Relaxed structures: TiPt3

Films of TiPt3 with (100) faces were cut to different thicknesses. Each has the bulk's composition, and bare surfaces. The in-plane lattice was held at the bulk's, and all atoms relaxed.

TiPt3 (I4/mmm), relaxed in r2SCAN:
{"group": "I4/mmm", "cell": {"a": 3.899, "c": 7.953}, "sites": [["Pt", "2b", 0, 0, 0.5], ["Pt", "4d", 0, 0.5, 0.25], ["Ti", "2a", 0, 0, 0]]}

TiPt3 (I4/mmm), relaxed in PBEsol:
{"group": "I4/mmm", "cell": {"a": 3.878, "c": 7.905}, "sites": [["Pt", "2b", 0, 0, 0.5], ["Pt", "4d", 0, 0.5, 0.25], ["Ti", "2a", 0, 0, 0]]}

The (100) surface of TiPt3 (I4/mmm), 3.9 Å film, relaxed in r2SCAN:
8
Lattice="3.8993 0 0 0 7.9525 0 0 0 14.939" pbc="T T F"
Pt 1.95 0 6.437
Pt 0 2.089 6.501
Pt 0 5.864 6.501
Ti 1.95 3.976 6.891
Ti 0 0 8.048
Pt 1.95 1.888 8.438
Pt 1.95 6.065 8.438
Pt 0 3.976 8.502

The (100) surface of TiPt3 (I4/mmm), 3.9 Å film, relaxed in PBEsol:
8
Lattice="3.878 0 0 0 7.9044 0 0 0 14.939" pbc="T T F"
Pt 1.939 0 6.487
Pt 0 2.031 6.513
Pt 0 5.873 6.513
Ti 1.939 3.952 6.837
Ti 0 0 8.102
Pt 1.939 1.921 8.426
Pt 1.939 5.983 8.426
Pt 0 3.952 8.452

The (100) surface of TiPt3 (I4/mmm), 5.8 Å film, relaxed in r2SCAN:
12
Lattice="3.8993 0 0 0 7.9525 0 0 0 16.878" pbc="T T F"
Pt 1.95 0 6.512
Pt 0 2.028 6.556
Ti 1.95 3.976 6.616
Pt 0 5.924 6.556
Ti 0 0 8.439
Pt 1.95 2.034 8.439
Pt 0 3.976 8.439
Pt 1.95 5.919 8.439
Pt 0 2.028 10.322
Ti 1.95 3.976 10.262
Pt 0 5.924 10.322
Pt 1.95 0 10.366

The (100) surface of TiPt3 (I4/mmm), 5.8 Å film, relaxed in PBEsol:
12
Lattice="3.878 0 0 0 7.9044 0 0 0 16.878" pbc="T T F"
Pt 1.939 0 6.518
Pt 0 1.986 6.581
Ti 1.939 3.952 6.617
Pt 0 5.918 6.581
Ti 0 0 8.439
Pt 1.939 2.028 8.439
Pt 0 3.952 8.439
Pt 1.939 5.876 8.439
Pt 0 1.986 10.297
Ti 1.939 3.952 10.261
Pt 0 5.918 10.297
Pt 1.939 0 10.36

The (100) surface of TiPt3 (I4/mmm), 7.8 Å film, relaxed in r2SCAN:
16
Lattice="3.8993 0 0 0 7.9525 0 0 0 18.817" pbc="T T F"
Pt 1.95 0 6.461
Pt 0 2.029 6.536
Pt 0 5.924 6.536
Ti 1.95 3.976 6.683
Ti 0 0 8.274
Pt 0 3.976 8.399
Pt 1.95 2 8.461
Pt 1.95 5.953 8.461
Pt 1.95 0 10.418
Pt 0 1.976 10.356
Pt 0 5.976 10.356
Ti 1.95 3.976 10.543
Ti 0 0 12.134
Pt 1.95 1.948 12.281
Pt 1.95 6.005 12.281
Pt 0 3.976 12.356

The (100) surface of TiPt3 (I4/mmm), 7.8 Å film, relaxed in PBEsol:
16
Lattice="3.878 0 0 0 7.9044 0 0 0 18.817" pbc="T T F"
Pt 1.939 0 6.484
Pt 0 1.995 6.561
Pt 0 5.909 6.561
Ti 1.939 3.952 6.677
Ti 0 0 8.302
Pt 0 3.952 8.395
Pt 1.939 1.992 8.466
Pt 1.939 5.912 8.466
Pt 1.939 0 10.422
Pt 0 1.96 10.351
Pt 0 5.945 10.351
Ti 1.939 3.952 10.515
Ti 0 0 12.14
Pt 1.939 1.957 12.256
Pt 0 3.952 12.333
Pt 1.939 5.948 12.256

The (100) surface of TiPt3 (I4/mmm), 9.7 Å film, relaxed in r2SCAN:
20
Lattice="3.8993 0 0 0 7.9525 0 0 0 20.756" pbc="T T F"
Pt 1.95 0 6.47
Pt 0 1.993 6.54
Pt 0 5.959 6.54
Ti 1.95 3.976 6.648
Pt 0 3.976 8.349
Ti 0 0 8.356
Pt 1.95 2.011 8.463
Pt 1.95 5.942 8.463
Pt 1.95 0 10.378
Pt 0 2.017 10.378
Ti 1.95 3.976 10.378
Pt 0 5.935 10.378
Pt 1.95 2.011 12.293
Pt 1.95 5.942 12.293
Ti 0 0 12.4
Pt 0 3.976 12.407
Ti 1.95 3.976 14.108
Pt 0 1.993 14.216
Pt 0 5.959 14.216
Pt 1.95 0 14.286

The (100) surface of TiPt3 (I4/mmm), 9.7 Å film, relaxed in PBEsol:
20
Lattice="3.878 0 0 0 7.9044 0 0 0 20.756" pbc="T T F"
Pt 1.939 0 6.498
Pt 0 1.967 6.569
Pt 0 5.938 6.569
Ti 1.939 3.952 6.653
Ti 0 0 8.379
Pt 0 3.952 8.359
Pt 1.939 2.002 8.472
Pt 1.939 5.903 8.472
Pt 1.939 0 10.378
Pt 0 2.002 10.378
Ti 1.939 3.952 10.378
Pt 0 5.902 10.378
Pt 1.939 2.002 12.284
Pt 1.939 5.903 12.284
Ti 0 0 12.377
Pt 0 3.952 12.397
Ti 1.939 3.952 14.103
Pt 0 1.967 14.187
Pt 0 5.938 14.187
Pt 1.939 0 14.258
